Trigonal Sc4O3Se3 from first principles

Sc4O3Se3 was derived from Sc4O3S3 (R32; itself made from Al2O3 by substitution) by replacing S by Se.

PBE: plane-wave DFT (our DFT code), gave the structure
HSE06: hybrid DFT (VASP), at the PBE geometry
SevenNet-l3i5: machine-learned potential, relaxed for itself
LDA: plane-wave DFT (VASP), at the PBE geometry

Computing times, on virtual CPUs of a shared Intel Xeon (Granite Rapids) server
Method | k-points | One run
PBE (our DFT code) | 6×6×6 | 84 s on 1 CPU
LDA (VASP) | 6×6×6 | not given
HSE06 (VASP) | 3×3×3 | not given
SevenNet-l3i5 | n/a | under 1 s on 1 CPU
One run is the wall time to compute the 10-atom cell from scratch, at fixed geometry with those k-points, plus any analysis of its bands, orbitals and charges, which differs between methods.

In PBE, the conduction edge lies off the points of symmetry and was only roughly located, which at times puts the electron mass 10% or more off. In PBE, the valence edge lies off the points of symmetry and was only roughly located, which at times puts the hole mass 10% or more off.

The crystal is trigonal, R32 (No. 155, hexagonal axes), with a = 5.966 Å, c = 16.959 Å. Its sites are O 9d (0, 0.6999, 0); Se 9e (0, 0.3052, 1/2); Sc 6c (0, 0, 0.0820), 6c (0, 0, 0.3726).

Property | Method and value
Band gap (eV) | PBE gives 0.59, HSE06 gives 1.50, LDA gives 0.46
Formation energy (eV/atom) | PBE gives −2.304, SevenNet-l3i5 gives −2.336
Volume per atom (Å³) | PBE gives 17.42, SevenNet-l3i5 gives 17.52
Bulk modulus (GPa) | PBE gives 103, SevenNet-l3i5 gives 97
Harmonic-mean electron mass (m_e) | PBE gives 2.103
Harmonic-mean hole mass (m_e) | PBE gives 0.47
Shear modulus (GPa) | PBE gives 39, SevenNet-l3i5 gives 26
Debye temperature from elasticity (K) | PBE gives 384, SevenNet-l3i5 gives 314

In PBE the gap is indirect; the valence edge is mainly Se p and Sc d; the conduction edge is mainly Sc d.

At 0 K, PBE finds no imaginary vibration at the zone centre, though SevenNet-l3i5 finds a vibration that is very soft or unstable.